Relaxed structures: ScCdAlO4

One point defect at a time was put into ScCdAlO4: Cd-on-Sc antisite; Cd vacancy. The perfect cell has 28 atoms. Its lattice was held, and the atoms relaxed.

ScCdAlO4 (R3m), relaxed in PBEsol (Quantum ESPRESSO):
{"group": "R3m", "cell": {"a": 3.28, "c": 26.494}, "sites": [["Al", "3a", 0, 0, 0.7827], ["Cd", "3a", 0, 0, 0.2245], ["O", "3a", 0, 0, 0.1124], ["O", "3a", 0, 0, 0.3049], ["O", "3a", 0, 0, 0.712], ["O", "3a", 0, 0, 0.852], ["Sc", "3a", 0, 0, 0.0115]]}

A neutral Cd-on-Sc antisite in ScCdAlO4 (R3m), 28-atom cell, spin-polarized, relaxed in PBEsol (Quantum ESPRESSO):
{"group": "R3m", "cell": {"a": 6.56, "c": 26.494}, "sites": [["Al", "3a", 0, 0, 0.217], ["Al", "9b", 0.1679, 0.3358, 0.5503], ["Cd", "3a", 0, 0, 0.775], ["Cd", "3a", 0, 0, 0.9936], ["Cd", "9b", 0.1671, 0.3343, 0.1099], ["O", "3a", 0, 0, 0.1476], ["O", "3a", 0, 0, 0.2867], ["O", "3a", 0, 0, 0.6953], ["O", "3a", 0, 0, 0.8858], ["O", "9b", 0.0009, 0.5004, 0.8857], ["O", "9b", 0.0121, 0.5061, 0.2869], ["O", "9b", 0.1676, 0.3352, 0.4812], ["O", "9b", 0.1798, 0.3596, 0.0307], ["Sc", "9b", 0.167, 0.334, 0.3217]]}

A neutral Cd vacancy in ScCdAlO4 (R3m), 28-atom cell, spin-polarized, relaxed in PBEsol (Quantum ESPRESSO):
{"group": "R3m", "cell": {"a": 6.56, "c": 26.494}, "sites": [["Al", "3a", 0, 0, 0.2185], ["Al", "9b", 0.0018, 0.5009, 0.2173], ["Cd", "9b", 0.167, 0.334, 0.1098], ["O", "3a", 0, 0, 0.1489], ["O", "3a", 0, 0, 0.288], ["O", "3a", 0, 0, 0.6883], ["O", "3a", 0, 0, 0.8815], ["O", "9b", 0.0011, 0.5005, 0.148], ["O", "9b", 0.1675, 0.335, 0.221], ["O", "9b", 0.1679, 0.3358, 0.0296], ["O", "9b", 0.1749, 0.3498, 0.6202], ["Sc", "3a", 0, 0, 0.994], ["Sc", "9b", 0.1689, 0.3378, 0.3226]]}
